Relaxed structures: Cu2ZnGeTe4

In Cu2ZnGeTe4, one Cu atom in 8 was replaced by Be or B. All runs used one cell of 32 atoms, in which the atoms and the lattice relaxed.

Be substituting for Cu in Cu2ZnGeTe4 (I-42m), 1 in 8, relaxed in r2SCAN (VASP):
{"group": "I-4", "cell": {"a": 8.545, "c": 23.883}, "sites": [["Be", "2d", 0, 0.5, 0.75], ["Cu", "2a", 0, 0, 0], ["Cu", "2b", 0, 0, 0.5], ["Cu", "2c", 0, 0.5, 0.25], ["Cu", "4e", 0, 0, 0.2487], ["Cu", "4f", 0, 0.5, 0.003], ["Ge", "8g", 0.2456, 0.7513, 0.8749], ["Te", "8g", 0.0001, 0.7532, 0.4397], ["Te", "8g", 0.0011, 0.7494, 0.1914], ["Te", "8g", 0.0017, 0.2518, 0.9427], ["Te", "8g", 0.0022, 0.7445, 0.6934], ["Zn", "8g", 0.2471, 0.2481, 0.8752]]}

Be substituting for Cu in Cu2ZnGeTe4 (I-42m), 1 in 8, relaxed in PBEsol (VASP):
{"group": "I-4", "cell": {"a": 8.495, "c": 23.652}, "sites": [["Be", "2d", 0, 0.5, 0.75], ["Cu", "2a", 0, 0, 0], ["Cu", "2b", 0, 0, 0.5], ["Cu", "2c", 0, 0.5, 0.25], ["Cu", "4e", 0, 0, 0.2487], ["Cu", "4f", 0, 0.5, 0.0031], ["Ge", "8g", 0.2453, 0.7516, 0.8749], ["Te", "8g", 0.0006, 0.2467, 0.4403], ["Te", "8g", 0.0027, 0.7447, 0.6939], ["Te", "8g", 0.0027, 0.252, 0.9434], ["Te", "8g", 0.0027, 0.7493, 0.1919], ["Zn", "8g", 0.2473, 0.2493, 0.8752]]}

Be substituting for Cu in Cu2ZnGeTe4 (I-42m), 1 in 8, relaxed in BEEF-vdW (VASP):
{"group": "I-4", "cell": {"a": 8.715, "c": 24.294}, "sites": [["Be", "2d", 0, 0.5, 0.75], ["Cu", "2a", 0, 0, 0], ["Cu", "2b", 0, 0, 0.5], ["Cu", "2c", 0, 0.5, 0.25], ["Cu", "4e", 0, 0, 0.2484], ["Cu", "4f", 0, 0.5, 0.0035], ["Ge", "8g", 0.2451, 0.7507, 0.8744], ["Te", "8g", 0.0007, 0.252, 0.9427], ["Te", "8g", 0.0008, 0.7538, 0.4393], ["Te", "8g", 0.0011, 0.7494, 0.1913], ["Te", "8g", 0.0022, 0.742, 0.6941], ["Zn", "8g", 0.2463, 0.2484, 0.8752]]}

B substituting for Cu in Cu2ZnGeTe4 (I-42m), 1 in 8, relaxed in r2SCAN (VASP):
{"group": "I-4", "cell": {"a": 8.53, "c": 23.941}, "sites": [["B", "2d", 0, 0.5, 0.75], ["Cu", "2a", 0, 0, 0], ["Cu", "2b", 0, 0, 0.5], ["Cu", "2c", 0, 0.5, 0.25], ["Cu", "4e", 0, 0, 0.2459], ["Cu", "4f", 0, 0.5, 0.0064], ["Ge", "8g", 0.2434, 0.7491, 0.8741], ["Te", "8g", 0.0014, 0.2538, 0.9443], ["Te", "8g", 0.0032, 0.7479, 0.1909], ["Te", "8g", 0.0037, 0.243, 0.438], ["Te", "8g", 0.0094, 0.7319, 0.6974], ["Zn", "8g", 0.2405, 0.2462, 0.8759]]}

B substituting for Cu in Cu2ZnGeTe4 (I-42m), 1 in 8, relaxed in PBEsol (VASP):
{"group": "I-4", "cell": {"a": 8.474, "c": 23.716}, "sites": [["B", "2d", 0, 0.5, 0.75], ["Cu", "2a", 0, 0, 0], ["Cu", "2b", 0, 0, 0.5], ["Cu", "2c", 0, 0.5, 0.25], ["Cu", "4e", 0, 0, 0.2462], ["Cu", "4f", 0, 0.5, 0.0072], ["Ge", "8g", 0.243, 0.7489, 0.8744], ["Te", "8g", 0.0028, 0.2545, 0.9452], ["Te", "8g", 0.0039, 0.7479, 0.1914], ["Te", "8g", 0.0051, 0.2425, 0.4383], ["Te", "8g", 0.0092, 0.7328, 0.6977], ["Zn", "8g", 0.24, 0.2477, 0.8755]]}

B substituting for Cu in Cu2ZnGeTe4 (I-42m), 1 in 8, relaxed in BEEF-vdW (VASP):
{"group": "I-4", "cell": {"a": 8.713, "c": 24.338}, "sites": [["B", "2d", 0, 0.5, 0.75], ["Cu", "2a", 0, 0, 0], ["Cu", "2b", 0, 0, 0.5], ["Cu", "2c", 0, 0.5, 0.25], ["Cu", "4e", 0, 0, 0.2443], ["Cu", "4f", 0, 0.5, 0.0072], ["Ge", "8g", 0.2429, 0.7488, 0.874], ["Te", "8g", 0.0011, 0.254, 0.9444], ["Te", "8g", 0.0029, 0.7474, 0.1908], ["Te", "8g", 0.0037, 0.2424, 0.4376], ["Te", "8g", 0.0082, 0.7288, 0.6981], ["Zn", "8g", 0.2396, 0.2465, 0.8757]]}
